Relaxed structures from a DFT study of interstitial W in Te (P3121)

They can include metastable forms and reference structures, such as a clean host or a free molecule. Learned potentials proposed many of the starting structures, and made any amorphous part.

A periodic cell (Te54W, charge +4), relaxed in r2SCAN+rVV10 with forces of up to 0.11 eV/Å left:
55
Lattice="-13.4167 0 0 -6.7084 -11.6192 0 -6.7084 3.8731 11.8911" pbc="T T T"
Te -9.577 -8.861 0.014
Te -16.125 -4.856 0.028
Te -11.797 -4.966 0.054
Te -5.088 -1.05 0.067
W -16.31 -10.119 0.223
Te -9.555 -1.174 0.237
Te -16.749 -7.944 2.013
Te -12.302 -7.789 2.021
Te -7.868 -7.769 2.03
Te -5.454 -3.923 1.985
Te -14.381 -3.778 2.017
Te -12.038 0.043 1.963
Te -3.251 0.023 2.018
Te -10.005 -4.104 2.065
Te -7.88 0.186 2.144
Te -14.038 -6.714 3.94
Te -7.196 -2.916 3.925
Te -16.2 -2.754 3.946
Te -9.675 -6.776 3.95
Te -11.687 -2.895 3.994
Te -4.979 1.034 4.016
Te -14.004 1.147 3.972
Te -9.73 1.137 4.129
Te -18.77 -6.582 4.205
Te -14.096 -8.875 5.899
Te -20.638 -5.038 5.923
Te -11.851 -5.011 5.944
Te -13.993 -1.021 5.907
Te -22.929 -8.947 5.955
Te -18.635 -8.812 6.039
Te -16.236 -4.885 5.983
Te -18.431 -1.078 6.026
Te -9.586 -1.123 6.061
Te -21.039 -7.834 7.842
Te -12.288 -7.796 7.847
Te -16.664 -7.761 7.938
Te -14.483 -3.822 7.934
Te -9.99 -3.758 7.883
Te -12.213 0.058 7.91
Te -18.837 -3.852 7.967
Te -16.631 -0.016 7.979
Te -7.724 0.05 7.981
Te -23.2 -6.488 9.554
Te -20.753 -2.705 9.76
Te -11.735 -2.609 9.835
Te -18.419 -6.772 9.892
Te -13.958 -6.669 9.884
Te -16.266 -2.819 9.896
Te -13.966 1.086 9.9
Te -9.474 1.133 9.943
Te -18.382 1.102 9.961
Te -20.645 -4.988 11.692
Te -11.89 -4.796 11.822
Te -13.939 -1.096 11.86
Te -20.605 2.863 11.876

A periodic cell (Te54W, charge +2), relaxed in r2SCAN+rVV10 with forces of up to 0.14 eV/Å left:
55
Lattice="-13.4167 0 0 -6.7084 -11.6192 0 -6.7084 3.8731 11.8911" pbc="T T T"
Te -9.553 -8.843 0.007
Te -11.789 -5.021 0.045
Te -5.033 -1.053 0.046
Te -9.51 -1.229 0.248
W -16.492 -10.107 0.325
Te -11.992 0.054 1.923
Te -12.367 -7.829 2.017
Te -16.711 -7.735 1.999
Te -7.842 -7.744 2.024
Te -5.452 -3.913 1.976
Te -14.378 -3.808 1.995
Te -3.197 0.018 2.008
Te -9.991 -4.154 2.068
Te -7.91 0.149 2.133
Te -7.185 -2.938 3.931
Te -16.168 -2.77 3.929
Te -13.941 1.199 3.917
Te -9.668 -6.802 3.962
Te -14.023 -6.726 3.991
Te -11.675 -2.959 3.985
Te -4.94 0.998 3.991
Te -18.639 -6.682 4.088
Te -9.72 1.049 4.16
Te -14.114 -8.912 5.939
Te -13.953 -0.959 5.873
Te -22.888 -8.928 5.984
Te -18.579 -8.832 6.03
Te -20.665 -5.062 5.959
Te -11.836 -5.041 5.961
Te -16.236 -4.904 5.96
Te -18.405 -1.101 6.001
Te -9.554 -1.188 6.066
Te -12.324 -7.819 7.867
Te -21.134 -7.733 7.944
Te -16.679 -7.73 7.925
Te -14.474 -3.812 7.91
Te -9.977 -3.755 7.918
Te -12.199 0.12 7.896
Te -18.897 -3.887 7.966
Te -16.624 -0.03 7.974
Te -7.721 0.017 7.974
Te -23.339 -6.49 9.675
Te -20.758 -2.759 9.807
Te -11.753 -2.539 9.791
Te -18.44 -6.737 9.897
Te -13.987 -6.629 9.88
Te -16.239 -2.821 9.884
Te -18.386 1.033 9.937
Te -13.973 1.183 9.87
Te -9.467 1.153 9.902
Te -20.76 -5.065 11.733
Te -13.95 -1.011 11.848
Te -20.612 2.901 11.841
Te -11.919 -4.656 11.87
Te -22.84 -0.972 11.883

A periodic cell (Te54W, charge +2, net moment 2 μB), relaxed in r2SCAN+rVV10 with forces of up to 0.10 eV/Å left:
55
Lattice="-13.4167 0 0 -6.7084 -11.6192 0 -6.7084 3.8731 11.8911" pbc="T T T"
Te -9.573 -8.847 0.019
Te -11.81 -5.071 0.06
Te -5.067 -1.023 0.058
Te -9.562 -1.261 0.2
W -16.501 -10.179 0.346
Te -7.831 -7.76 2.024
Te -16.705 -7.731 1.985
Te -5.462 -3.909 1.969
Te -14.39 -3.812 2.006
Te -11.97 0.049 1.959
Te -3.229 0.03 2.016
Te -12.245 -7.793 2.103
Te -10.004 -4.146 2.063
Te -7.95 0.136 2.14
Te -7.211 -2.947 3.93
Te -16.183 -2.764 3.931
Te -13.934 1.19 3.922
Te -9.638 -6.788 3.972
Te -18.599 -6.682 4.03
Te -13.987 -6.741 3.997
Te -11.696 -2.938 3.962
Te -4.978 1.012 3.997
Te -9.698 1.12 4.178
Te -20.679 -5.068 5.923
Te -11.84 -5.016 5.949
Te -13.949 -0.962 5.878
Te -22.923 -8.955 5.98
Te -14.099 -8.892 5.97
Te -18.577 -8.78 6.032
Te -16.258 -4.9 5.957
Te -18.446 -1.115 5.994
Te -9.582 -1.118 6.051
Te -9.991 -3.697 7.839
Te -21.103 -7.807 7.92
Te -12.242 -7.785 7.911
Te -18.898 -3.897 7.947
Te -14.501 -3.815 7.913
Te -12.184 0.11 7.904
Te -16.672 -7.691 7.961
Te -16.665 -0.049 7.967
Te -7.719 0.04 7.991
Te -23.182 -6.488 9.609
Te -11.725 -2.551 9.737
Te -20.753 -2.803 9.787
Te -18.455 -6.703 9.916
Te -13.953 -6.646 9.897
Te -16.256 -2.829 9.893
Te -18.424 0.986 9.931
Te -13.971 1.115 9.888
Te -9.458 1.162 9.929
Te -20.789 -4.985 11.772
Te -11.916 -4.69 11.806
Te -22.856 -0.969 11.889
Te -13.962 -1.049 11.861
Te -20.603 2.89 11.869

A periodic cell (Te54W), relaxed in r2SCAN+rVV10 with forces of up to 0.26 eV/Å left:
55
Lattice="-13.4167 0 0 -6.7084 -11.6192 0 -6.7084 3.8731 11.8911" pbc="T T T"
Te -9.549 -8.804 0.023
Te -11.88 -5.102 0.021
Te -16.196 -4.897 0.011
Te -13.928 -1.033 0.02
Te -5.073 -0.997 0.072
W -16.128 -10.06 0.396
Te -16.644 -7.723 1.983
Te -12.245 -7.729 2.01
Te -7.764 -7.728 2.034
Te -10.03 -3.994 1.963
Te -14.436 -3.851 2.006
Te -5.51 -3.856 1.993
Te -12.092 0.035 2.006
Te -3.202 0.052 2.023
Te -8.014 0.165 2.279
Te -14.044 -6.764 3.932
Te -11.723 -2.901 3.928
Te -7.301 -2.882 3.92
Te -13.962 1.043 3.942
Te -9.527 -6.72 3.961
Te -16.202 -2.816 3.954
Te -4.908 1.118 3.977
Te -18.595 -6.681 4.13
Te -9.791 1.098 4.263
Te -14.128 -8.93 5.944
Te -20.716 -4.992 5.931
Te -11.804 -4.973 5.929
Te -18.473 -1.056 5.943
Te -14.015 -1.062 5.93
Te -22.9 -8.843 5.992
Te -16.266 -4.983 5.983
Te -18.642 -8.806 6.053
Te -9.618 -1.076 6.083
Te -12.329 -7.815 7.847
Te -16.629 -7.724 7.949
Te -18.906 -3.826 7.916
Te -14.484 -3.836 7.929
Te -9.963 -3.827 7.887
Te -12.183 0.074 7.909
Te -21.069 -7.715 7.981
Te -16.743 -0.021 7.956
Te -7.718 0.099 8.012
Te -23.275 -6.804 9.713
Te -20.723 -2.748 9.785
Te -11.664 -2.655 9.775
Te -18.375 -6.708 9.899
Te -13.985 -6.702 9.867
Te -16.245 -2.821 9.894
Te -18.563 0.937 9.887
Te -13.963 1.116 9.869
Te -9.486 1.158 9.927
Te -20.637 -5.1 11.705
Te -16.192 2.764 11.785
Te -11.742 -4.757 11.852
Te -13.97 -1.022 11.87

A periodic cell (Te54W, net moment 2 μB), relaxed in r2SCAN+rVV10 with forces of up to 0.10 eV/Å left:
55
Lattice="-13.4167 0 0 -6.7084 -11.6192 0 -6.7084 3.8731 11.8911" pbc="T T T"
Te -9.586 -8.821 0.027
Te -16.196 -4.894 0.002
Te -5.075 -1.001 0.046
Te -11.757 -5.11 0.129
Te -9.642 -1.211 0.174
W -16.651 -10.114 0.289
Te -12.06 0.104 1.943
Te -16.397 -7.802 2.002
Te -7.669 -7.745 2.049
Te -5.45 -3.882 1.982
Te -14.415 -3.814 2.003
Te -3.222 0.059 2.018
Te -9.931 -4.084 2.094
Te -7.989 0.16 2.071
Te -11.98 -7.745 2.201
Te -18.404 -6.803 3.85
Te -16.199 -2.796 3.938
Te -14.017 1.181 3.944
Te -13.802 -6.734 4.029
Te -9.419 -6.711 4.027
Te -11.703 -2.949 3.965
Te -7.194 -2.942 3.959
Te -4.992 1.056 3.988
Te -9.735 1.138 4.138
Te -20.702 -5.104 5.938
Te -16.292 -4.957 5.942
Te -13.994 -0.957 5.898
Te -22.915 -8.879 6.024
Te -14.107 -8.9 5.974
Te -18.559 -8.776 5.985
Te -11.853 -5.064 5.961
Te -18.448 -1.085 5.993
Te -9.614 -1.118 6.009
Te -20.994 -7.794 7.9
Te -14.523 -3.84 7.927
Te -10.014 -3.682 7.865
Te -12.203 0.137 7.911
Te -16.612 -7.704 7.976
Te -12.228 -7.743 7.956
Te -18.92 -3.895 7.968
Te -16.661 -0.006 7.979
Te -7.764 0.052 7.958
Te -23.224 -6.454 9.574
Te -14.175 -6.722 9.836
Te -20.742 -2.837 9.838
Te -11.768 -2.602 9.761
Te -18.499 -6.677 9.907
Te -16.237 -2.823 9.916
Te -13.977 1.142 9.889
Te -9.52 1.117 9.907
Te -18.429 0.97 9.963
Te -12.113 -4.85 11.647
Te -20.883 -4.977 11.828
Te -13.975 -1.03 11.886
Te -7.304 2.836 11.859

A periodic cell (Te54W, charge -2), relaxed in r2SCAN+rVV10 with forces of up to 0.22 eV/Å left:
55
Lattice="-13.4167 0 0 -6.7084 -11.6192 0 -6.7084 3.8731 11.8911" pbc="T T T"
Te -9.529 -8.794 0.022
Te -11.831 -5.087 0.015
Te -7.291 -4.908 0.002
Te -14.033 -1.097 0.003
Te -5.122 -0.997 0.047
Te -16.222 -5.065 0.093
W -16.181 -9.925 0.372
Te -12.047 -7.691 2.049
Te -9.993 -3.954 1.972
Te -14.455 -3.889 2.012
Te -5.502 -3.856 2.009
Te -3.238 0.043 2.005
Te -12.191 0.051 2.022
Te -7.63 -7.701 2.073
Te -16.307 -7.904 2.207
Te -8.116 0.207 2.246
Te -11.733 -2.94 3.934
Te -18.55 -6.742 3.951
Te -13.802 -6.718 3.999
Te -9.461 -6.641 3.974
Te -16.225 -2.881 3.956
Te -7.272 -2.855 3.961
Te -14.031 1.027 3.956
Te -4.951 1.093 3.967
Te -9.815 1.167 4.321
Te -11.863 -5.122 5.847
Te -16.32 -5.069 5.944
Te -20.738 -4.981 5.934
Te -18.447 -1.048 5.95
Te -14.099 -8.982 6.006
Te -22.947 -8.753 6.024
Te -18.65 -8.732 6.017
Te -14.028 -1.05 5.958
Te -9.652 -1.137 6.099
Te -9.909 -3.74 7.842
Te -12.306 -7.805 7.913
Te -16.612 -7.744 7.947
Te -14.485 -3.895 7.911
Te -18.878 -3.807 7.92
Te -12.176 0.109 7.933
Te -21.095 -7.669 7.981
Te -16.683 0.042 7.963
Te -7.734 0.105 8.004
Te -23.29 -6.495 9.621
Te -11.713 -2.743 9.738
Te -14.224 -6.795 9.812
Te -20.619 -2.682 9.795
Te -18.459 -6.684 9.883
Te -16.196 -2.842 9.89
Te -18.513 0.999 9.884
Te -13.985 1.121 9.883
Te -9.539 1.055 9.947
Te -11.876 -4.979 11.604
Te -20.621 -5.058 11.717
Te -16.258 2.88 11.818

A periodic cell (Te54W, charge -1, net moment 1 μB), relaxed in r2SCAN+rVV10 with forces of up to 0.15 eV/Å left:
55
Lattice="-13.4167 0 0 -6.7084 -11.6192 0 -6.7084 3.8731 11.8911" pbc="T T T"
Te -9.574 -8.808 0.029
Te -16.212 -4.928 0.014
Te -5.075 -1.002 0.049
Te -11.76 -5.196 0.149
Te -9.635 -1.235 0.081
W -16.676 -10.111 0.267
Te -12.004 0.082 1.933
Te -16.375 -7.782 1.997
Te -5.467 -3.861 1.99
Te -14.413 -3.841 1.995
Te -3.232 0.055 2.018
Te -7.613 -7.727 2.07
Te -9.915 -4.1 2.064
Te -8.071 0.17 2.064
Te -11.965 -7.757 2.184
Te -18.336 -6.762 3.862
Te -11.68 -2.987 3.944
Te -16.176 -2.81 3.94
Te -13.952 1.178 3.914
Te -13.795 -6.755 4.018
Te -9.361 -6.692 4.039
Te -7.202 -2.935 3.969
Te -4.984 1.058 3.981
Te -9.746 1.14 4.177
Te -11.849 -5.077 5.938
Te -16.282 -4.975 5.941
Te -13.952 -0.937 5.9
Te -22.896 -8.857 6.025
Te -14.125 -8.939 5.968
Te -18.553 -8.758 5.995
Te -20.707 -5.13 5.956
Te -18.454 -1.106 5.988
Te -9.599 -1.119 6.029
Te -10.002 -3.633 7.839
Te -12.3 -7.766 7.94
Te -14.505 -3.847 7.922
Te -12.19 0.198 7.896
Te -21.107 -7.734 7.997
Te -16.66 -7.704 7.973
Te -18.934 -3.905 7.977
Te -16.681 -0.018 7.972
Te -7.751 0.055 7.984
Te -23.355 -6.402 9.582
Te -11.779 -2.552 9.714
Te -18.523 -6.653 9.927
Te -14.164 -6.711 9.851
Te -20.727 -2.88 9.879
Te -16.217 -2.832 9.913
Te -9.502 1.107 9.915
Te -14.015 1.204 9.877
Te -18.447 0.925 9.957
Te -12.081 -4.791 11.661
Te -20.914 -5.089 11.825
Te -13.971 -1.005 11.882
Te -20.689 2.854 11.871

A periodic cell (Te54W, charge +1, net moment 1 μB), relaxed in r2SCAN+rVV10:
55
Lattice="-13.4167 0 0 -6.7084 -11.6192 0 -6.7084 3.8731 11.8911" pbc="T T T"
Te -9.562 -8.809 0.043
Te -16.197 -4.886 0
Te -5.063 -1.017 0.041
Te -11.748 -5.12 0.134
Te -9.674 -1.251 0.196
W -16.744 -10.147 0.275
Te -12.051 0.044 1.926
Te -16.425 -7.804 1.963
Te -5.448 -3.896 1.98
Te -14.424 -3.814 1.992
Te -3.226 0.042 2.009
Te -7.996 0.174 2.041
Te -7.697 -7.724 2.058
Te -9.908 -4.115 2.105
Te -12.007 -7.741 2.2
Te -18.407 -6.79 3.844
Te -16.204 -2.776 3.931
Te -13.957 1.213 3.919
Te -13.814 -6.703 4.015
Te -9.453 -6.709 4.038
Te -11.659 -2.958 3.983
Te -7.187 -2.933 3.954
Te -4.975 1.033 3.98
Te -9.678 1.125 4.13
Te -14.081 -8.872 5.941
Te -20.701 -5.081 5.941
Te -16.295 -4.93 5.932
Te -13.972 -0.944 5.874
Te -22.887 -8.896 6.017
Te -18.565 -8.778 5.977
Te -11.827 -5.039 5.964
Te -18.44 -1.103 5.997
Te -9.548 -1.117 6.038
Te -21.046 -7.758 7.918
Te -12.312 -7.772 7.939
Te -16.688 -7.687 7.94
Te -14.531 -3.824 7.913
Te -9.973 -3.705 7.904
Te -12.202 0.136 7.906
Te -18.927 -3.897 7.978
Te -16.654 -0.032 7.98
Te -7.74 0.034 7.975
Te -23.247 -6.468 9.609
Te -11.767 -2.597 9.762
Te -18.477 -6.666 9.924
Te -14.146 -6.685 9.866
Te -20.746 -2.838 9.864
Te -16.239 -2.814 9.914
Te -13.966 1.142 9.889
Te -9.519 1.124 9.902
Te -18.412 0.948 9.969
Te -12.135 -4.827 11.693
Te -7.321 2.842 11.825
Te -20.902 -4.979 11.859
Te -13.967 -1.037 11.879

A periodic cell (Te54W, charge +3, net moment 1 μB), relaxed in r2SCAN+rVV10:
55
Lattice="-13.4167 0 0 -6.7084 -11.6192 0 -6.7084 3.8731 11.8911" pbc="T T T"
Te -9.571 -8.863 0.017
Te -16.134 -4.861 0.014
Te -11.79 -4.981 0.052
Te -5.069 -1.05 0.061
W -16.332 -10.119 0.246
Te -9.54 -1.197 0.237
Te -16.747 -7.861 1.99
Te -12.303 -7.785 2.033
Te -7.86 -7.767 2.028
Te -5.451 -3.925 1.983
Te -14.39 -3.794 2.01
Te -3.229 0.021 2.02
Te -12.057 0.051 1.967
Te -9.997 -4.116 2.068
Te -7.89 0.162 2.143
Te -7.189 -2.925 3.922
Te -16.193 -2.758 3.94
Te -13.978 1.142 3.935
Te -9.67 -6.794 3.962
Te -14.023 -6.707 3.959
Te -11.69 -2.913 3.981
Te -4.959 1.031 4.009
Te -9.731 1.122 4.124
Te -18.745 -6.622 4.188
Te -14.103 -8.877 5.915
Te -20.641 -5.048 5.933
Te -11.844 -5.011 5.946
Te -13.983 -1.012 5.896
Te -22.928 -8.932 5.981
Te -18.627 -8.828 6.038
Te -16.237 -4.891 5.976
Te -18.42 -1.075 6.016
Te -9.576 -1.133 6.044
Te -21.088 -7.782 7.901
Te -16.667 -7.758 7.934
Te -12.307 -7.805 7.858
Te -14.485 -3.82 7.925
Te -9.99 -3.729 7.877
Te -12.203 0.07 7.905
Te -18.843 -3.856 7.973
Te -16.63 -0.013 7.983
Te -7.729 0.041 7.975
Te -23.243 -6.479 9.57
Te -20.743 -2.717 9.777
Te -11.739 -2.591 9.817
Te -18.419 -6.765 9.894
Te -13.975 -6.671 9.879
Te -16.263 -2.829 9.896
Te -18.381 1.079 9.947
Te -13.957 1.095 9.89
Te -9.474 1.132 9.928
Te -20.661 -4.992 11.712
Te -11.89 -4.761 11.832
Te -13.946 -1.078 11.863
Te -20.624 2.865 11.873

A periodic cell (Te54W, charge +3, net moment 1 μB), relaxed in r2SCAN+rVV10 with forces of up to 0.13 eV/Å left:
55
Lattice="-13.4167 0 0 -6.7084 -11.6192 0 -6.7084 3.8731 11.8911" pbc="T T T"
Te -9.539 -8.809 0.032
Te -7.359 -4.993 0.002
Te -11.723 -4.897 0.044
Te -2.958 -4.936 0.012
Te -9.53 -1.119 0.027
Te -5.228 -1.101 0.052
Te -16.786 -7.546 1.824
Te -12.32 -0.062 1.902
Te -7.586 -0.022 1.885
Te -12.059 -7.666 1.999
Te -7.778 -7.739 1.987
Te -14.507 -3.83 1.98
Te -9.934 -3.835 2.024
Te -5.546 -3.831 1.953
Te -3.21 -0.079 1.956
Te -16.394 -10.29 3.456
Te -13.991 -6.495 3.738
Te -9.564 -6.698 3.939
Te -18.48 -6.592 3.852
Te -4.958 0.944 3.902
Te -14.018 0.973 3.92
Te -16.252 -2.794 3.962
Te -7.282 -2.83 3.952
Te -11.692 -2.75 3.967
Te -13.69 -8.736 5.667
Te -18.49 -8.883 5.863
Te -20.695 -4.988 5.923
Te -16.224 -4.942 5.929
Te -22.991 -8.854 5.964
Te -11.778 -4.921 5.957
Te -18.521 -1.052 5.983
Te -14.061 -1.142 5.969
W -9.296 1.587 5.999
Te -9.535 -1.038 6.136
Te -16.663 -7.979 7.819
Te -18.9 -3.926 7.911
Te -14.472 -3.856 7.928
Te -21.267 -7.762 7.964
Te -12.177 -7.71 7.968
Te -10.037 -3.993 7.977
Te -16.676 0.018 7.95
Te -12.342 -0.035 7.995
Te -7.863 0.215 8.088
Te -14.016 -6.702 9.835
Te -23.065 -6.739 9.892
Te -20.619 -2.89 9.853
Te -16.233 -2.799 9.884
Te -11.804 -2.844 9.868
Te -14.107 1.026 9.929
Te -18.391 1.088 9.938
Te -9.77 1.19 10.002
Te -18.793 -6.585 10.182
Te -20.613 -5.006 11.848
Te -11.886 -4.988 11.841
Te -7.378 2.757 11.826

A periodic cell (Te54W, charge +3, net moment 1 μB), relaxed in r2SCAN+rVV10 with forces of up to 0.11 eV/Å left:
55
Lattice="-13.4167 0 0 -6.7084 -11.6192 0 -6.7084 3.8731 11.8911" pbc="T T T"
Te -9.524 -8.761 0.027
Te -2.894 -4.942 0.046
Te -9.519 -1.117 0.042
Te -11.701 -4.896 0.055
Te -5.206 -1.068 0.068
Te -16.721 -7.544 1.879
Te -12.302 -0.031 1.911
Te -7.62 0.001 1.924
Te -12.095 -7.672 2.006
Te -7.763 -7.697 1.981
Te -14.457 -3.796 1.994
Te -9.911 -3.832 2.026
Te -5.507 -3.799 1.96
Te -3.218 -0.017 1.975
Te -16.446 -10.289 3.534
Te -14.003 -6.501 3.776
Te -9.545 -6.674 3.939
Te -18.45 -6.511 3.866
Te -7.25 -2.788 3.949
Te -4.97 0.987 3.926
Te -13.984 1.052 3.929
Te -16.202 -2.742 3.965
Te -11.663 -2.748 3.983
Te -13.808 -8.756 5.712
Te -18.521 -8.743 5.871
Te -20.656 -4.955 5.919
Te -16.158 -4.876 5.939
Te -22.978 -8.83 5.959
Te -11.768 -4.926 5.97
Te -13.985 -1.054 5.956
Te -18.488 -1.024 5.995
W -9.417 1.572 6.083
Te -9.519 -1.081 6.169
Te -16.684 -7.897 7.876
Te -18.863 -3.906 7.915
Te -14.412 -3.794 7.936
Te -21.26 -7.743 7.969
Te -12.226 -7.716 7.971
Te -9.995 -4.026 7.986
Te -16.641 0.046 7.955
Te -12.236 0.043 7.979
Te -7.854 0.224 8.094
Te -23.062 -6.743 9.901
Te -14.005 -6.671 9.869
Te -20.597 -2.89 9.853
Te -11.723 -2.86 9.896
Te -16.195 -2.752 9.882
Te -18.361 1.087 9.947
Te -14.045 1.095 9.916
Te -9.745 1.19 10.034
Te -18.744 -6.592 10.145
Te -7.375 2.783 11.842
Te -20.617 -5.004 11.859
Te -11.839 -4.976 11.865
Te -14.011 -1.056 11.878

A periodic cell (Te54W, charge +2), relaxed in r2SCAN+rVV10 with forces of up to 0.12 eV/Å left:
55
Lattice="-13.4167 0 0 -6.7084 -11.6192 0 -6.7084 3.8731 11.8911" pbc="T T T"
Te -14.029 -8.991 0.007
Te -7.384 -4.969 0.049
Te -2.882 -4.95 0.019
Te -13.968 -1.166 0.021
Te -5.064 -1.029 0.012
Te -11.854 -5.271 0.083
Te -9.918 -1.303 0.25
Te -7.725 -7.743 1.934
Te -5.526 -3.836 1.943
Te -12.156 -7.859 2.013
Te -16.587 -7.72 1.974
Te -10 -4.034 2.03
Te -14.486 -3.912 2.008
Te -3.2 -0.025 1.971
Te -12.216 0.049 2.106
Te -7.712 0.027 2.055
Te -9.515 -6.631 3.829
Te -5.091 1.009 3.843
Te -18.372 -6.695 3.896
Te -16.233 -2.853 3.942
Te -7.288 -2.732 3.925
Te -13.895 -6.835 3.996
Te -11.814 -2.841 3.955
Te -14 1.093 4.005
Te -9.539 1.155 3.958
Te -9.755 -8.954 5.73
Te -5.245 -1.103 5.814
Te -13.994 -8.979 5.929
Te -18.426 -8.771 5.932
Te -11.706 -4.913 5.929
Te -7.282 -4.866 5.931
Te -14.024 -1.088 5.93
Te -16.232 -4.99 5.954
Te -9.781 -1.006 5.995
Te -21.38 -7.934 7.823
Te -16.63 -7.729 7.935
Te -14.426 -3.922 7.925
Te -18.914 -3.828 7.911
Te -9.956 -3.644 7.876
Te -12.273 0.05 7.885
Te -7.899 0.018 7.912
Te -16.686 0.057 7.922
Te -11.982 -7.829 8.019
W -16.529 2.367 9.619
Te -22.908 -6.514 9.728
Te -18.431 -6.707 9.848
Te -20.664 -2.896 9.916
Te -16.165 -2.891 9.874
Te -11.73 -2.793 9.862
Te -18.663 0.753 9.924
Te -9.564 1.085 9.914
Te -13.824 -6.831 9.956
Te -14.027 1.181 10.048
Te -25.07 -4.962 11.862
Te -16.215 -5.025 11.859

A periodic cell (Te54W, charge +2), relaxed in r2SCAN+rVV10 with forces of up to 0.12 eV/Å left:
55
Lattice="-13.4167 0 0 -6.7084 -11.6192 0 -6.7084 3.8731 11.8911" pbc="T T T"
Te -16.856 -7.717 1.922
Te -7.801 -7.746 1.933
Te -10.093 -4.037 1.885
Te -14.523 -3.921 1.878
Te -12.28 0.173 1.89
Te -5.517 -3.888 1.962
Te -3.283 -0.047 1.956
Te -7.722 0.059 1.975
Te -12.057 -7.604 2.05
Te -11.772 -2.722 3.745
W -11.714 -5.384 3.847
Te -18.534 -6.684 3.914
Te -16.216 -2.87 3.882
Te -7.287 -2.862 3.91
Te -9.477 1.048 3.943
Te -5.005 0.99 3.937
Te -14.022 1.067 3.888
Te -14.022 -6.779 3.976
Te -9.374 -6.694 4.188
Te -18.556 -8.83 5.929
Te -16.269 -4.988 5.894
Te -18.482 -1.154 5.918
Te -13.961 -1.105 5.874
Te -14.026 -8.977 5.998
Te -20.665 -4.903 5.997
Te -9.513 -1.104 5.953
Te -23.015 -8.992 6.059
Te -11.948 -5.166 6.356
Te -21.16 -7.775 7.925
Te -16.754 -7.775 7.898
Te -18.81 -3.889 7.938
Te -14.513 -3.871 7.947
Te -16.692 -0.06 7.908
Te -12.202 -0.014 7.876
Te -7.72 -0.043 7.94
Te -12.235 -7.932 8.003
Te -9.813 -3.818 8.072
Te -11.807 -2.781 9.847
Te -18.503 1.03 9.824
Te -13.963 0.994 9.834
Te -18.485 -6.734 9.866
Te -14.065 -6.683 9.872
Te -22.912 -6.645 9.886
Te -20.709 -2.858 9.853
Te -16.235 -2.819 9.921
Te -9.522 1.032 9.851
Te -20.811 -4.933 11.784
Te -18.64 -1.238 11.768
Te -14 -1.118 11.843
Te -9.643 -1.115 11.814
Te -7.326 2.817 11.845
Te -16.261 -5.001 11.853
Te -11.974 -4.907 11.873
Te -11.791 2.741 11.882
Te -16.215 2.882 11.884

A periodic cell (Te54W, charge +2, net moment 2 μB), relaxed in r2SCAN+rVV10 with forces of up to 0.14 eV/Å left:
55
Lattice="-13.4167 0 0 -6.7084 -11.6192 0 -6.7084 3.8731 11.8911" pbc="T T T"
Te -9.56 -8.827 0.012
Te -7.718 -7.773 1.885
Te -16.808 -7.711 1.931
Te -10.137 -4.03 1.865
Te -14.465 -3.875 1.912
Te -12.266 0.142 1.902
Te -12.187 -7.639 2
Te -5.489 -3.878 1.961
Te -3.275 -0.038 1.96
Te -7.757 0.054 1.956
W -11.626 -5.467 3.785
Te -11.765 -2.763 3.803
Te -18.483 -6.677 3.926
Te -16.192 -2.85 3.902
Te -7.269 -2.863 3.901
Te -14.004 1.049 3.893
Te -5.005 0.982 3.933
Te -9.499 1.056 3.93
Te -14.011 -6.81 3.999
Te -9.324 -6.757 4.159
Te -18.533 -8.82 5.942
Te -16.23 -4.948 5.942
Te -18.489 -1.154 5.91
Te -13.965 -1.107 5.885
Te -9.547 -1.105 5.931
Te -14.04 -9.021 6.037
Te -20.655 -4.886 5.984
Te -23.026 -9 6.074
Te -11.925 -5.156 6.336
Te -21.168 -7.781 7.918
Te -16.737 -7.76 7.916
Te -18.829 -3.867 7.937
Te -16.701 -0.055 7.905
Te -7.762 -0.055 7.924
Te -12.192 -0.006 7.881
Te -12.285 -7.949 8.016
Te -14.501 -3.839 7.987
Te -9.885 -3.756 7.993
Te -20.738 -2.843 9.838
Te -18.532 1.015 9.829
Te -13.955 1.005 9.838
Te -22.932 -6.663 9.87
Te -18.488 -6.718 9.867
Te -14.064 -6.716 9.895
Te -16.262 -2.788 9.921
Te -11.787 -2.736 9.87
Te -9.527 1.033 9.869
Te -20.861 -4.969 11.732
Te -18.705 -1.211 11.715
Te -9.595 -1.111 11.846
Te -11.937 -4.903 11.877
Te -13.986 -1.095 11.851
Te -11.789 2.759 11.878
Te -7.335 2.775 11.879
Te -16.243 2.883 11.869

A periodic cell (Te54W, charge +1, net moment 1 μB), relaxed in r2SCAN+rVV10:
55
Lattice="-13.4167 0 0 -6.7084 -11.6192 0 -6.7084 3.8731 11.8911" pbc="T T T"
Te -7.282 -5.081 0.002
Te -9.525 -1.075 0.008
Te -12.122 -7.707 1.844
Te -7.827 -7.724 1.942
Te -14.737 -4.043 1.941
Te -3.217 0.261 1.909
Te -16.615 -7.638 2.017
Te -9.959 -3.866 1.987
Te -7.732 -0.006 1.989
Te -12.21 0.07 1.978
Te -5.296 -3.903 2.059
W -16.672 -5.288 3.708
Te -16.274 -2.565 3.823
Te -9.579 -6.681 3.928
Te -11.758 -2.856 3.905
Te -9.478 1.005 3.944
Te -5.018 1.176 3.869
Te -18.749 -6.899 4.043
Te -14.168 -6.583 4.044
Te -7.171 -2.925 3.996
Te -13.971 1.012 3.967
Te -9.59 -8.811 5.949
Te -11.873 -4.97 5.907
Te -9.532 -1.151 5.928
Te -18.39 -1.006 5.903
Te -14.102 -8.771 5.984
Te -20.732 -5.016 5.956
Te -14.036 -1.21 5.973
Te -18.568 -9.089 6.059
Te -16.591 -5.152 6.233
Te -12.27 -7.666 7.901
Te -9.961 -3.909 7.89
Te -7.753 -0.008 7.897
Te -16.619 0.054 7.924
Te -16.732 -7.901 7.981
Te -21.224 -7.756 7.952
Te -18.932 -3.815 8.015
Te -14.394 -3.801 7.999
Te -12.174 -0.097 7.965
Te -11.784 -2.846 9.794
Te -9.525 1.099 9.798
Te -22.965 -6.681 9.896
Te -18.528 -6.657 9.902
Te -14.011 -6.546 9.883
Te -20.723 -2.751 9.922
Te -16.246 -2.71 9.886
Te -18.391 1.076 9.853
Te -13.911 0.933 9.951
Te -9.747 -1.204 11.685
Te -20.656 -4.909 11.868
Te -16.358 -4.907 11.868
Te -11.838 -4.886 11.872
Te -18.46 -1.041 11.878
Te -11.705 2.888 11.883
Te -7.276 2.932 11.878
